Crystal record: PrFe5Ge (P63/mmc)

The starting structure is that of NdNi5Sn (P63/mmc), with Nd replaced by Pr, Ni replaced by Fe, and Sn replaced by Ge.

VASP relaxed the atoms and the lattice in PBE, with PBE PAW potentials (Fe_pv, Ge_d, Pr_3), a 520 eV cutoff, Gaussian smearing of 0.1 eV and 6×6×2 k-points along the computed cell's own vectors. The spins are collinear and spin–orbit coupling is left out, so no moment has an orbital part. An atom's moment is the part within a sphere round it, so the atoms' moments needn't add up to the cell's. In a test, such moments on V to Ni lay typically 0.2 to 0.4 μB from measured ordered moments.

Computing times, on virtual CPUs of a shared server
Method | k-points | Work | Runs | Total CPU time
PBE (VASP) | 6×6×2 | 1 cell of 28 atoms, relaxed | 2 | 3.6 h
A total includes any relaxation, mostly from another method's geometry, and further runs for band edges, spin states, other properties or references, whose cells and meshes can differ.

The 4f electrons of Pr are frozen in the core, as in Pr³⁺, so no computed moment includes theirs. By Hund's rules the free ion has 3.2 μB, from spin and orbit together, and a crystal's field can lower that. The PBE formation energy is against the pure elements, each relaxed by the same method, and has no fitted corrections. In a test on known compounds, such values lay typically 0.05 eV per atom from measured enthalpies, and over 0.18 in one case of ten. It doesn't show whether the crystal is stable against other compounds.

Property | Method and value
Net spin moment of the 28-atom cell, without the 4f electrons of Pr | PBE gives 40.42 μB
Formation energy | PBE gives −0.020 eV/atom
Volume | PBE gives 14.71 Å³ per atom

In PBE the state given has parallel spins, and no gap or one of under 0.1 eV. Its spins started with sizes of 3 μB on Fe. The crystal was relaxed from a start with parallel spins. No other order was tried, so the true one is left open. The relaxation kept the symmetry of the atoms and their starting spins. Any distortions of under 0.02 Å were then averaged out.

The crystal is hexagonal (P63/mmc). Its 28-atom cell in POSCAR format:
PrFe5Ge
1.0
4.9334 0 0
-2.4667 4.2725 0
0 0 19.5433
Fe Ge Pr
20 4 4
Direct
0 0 0.75
0 0 0.25
0.6667 0.3333 0.25
0.3333 0.6667 0.75
0.6667 0.3333 0.455
0.3333 0.6667 0.545
0.3333 0.6667 0.955
0.6667 0.3333 0.045
0.1652 0.3305 0.8566
0.6695 0.8348 0.8566
0.1652 0.8348 0.8566
0.8348 0.6695 0.1434
0.3305 0.1652 0.1434
0.8348 0.1652 0.1434
0.8348 0.6695 0.3566
0.3305 0.1652 0.3566
0.8348 0.1652 0.3566
0.1652 0.3305 0.6434
0.6695 0.8348 0.6434
0.1652 0.8348 0.6434
0.6667 0.3333 0.9118
0.3333 0.6667 0.0882
0.3333 0.6667 0.4118
0.6667 0.3333 0.5882
0.6667 0.3333 0.75
0.3333 0.6667 0.25
0 0 0
0 0 0.5

Spin moments in μB, without the 4f electrons of Pr, in the same order of atoms:
PBE: 2.33 2.33 2.45 2.45 2.10 2.10 2.10 2.10 2.06 2.06 2.06 2.06 2.06 2.06 2.06 2.06 2.06 2.06 2.06 2.06 −0.09 −0.09 −0.09 −0.09 −0.19 −0.19 −0.24 −0.24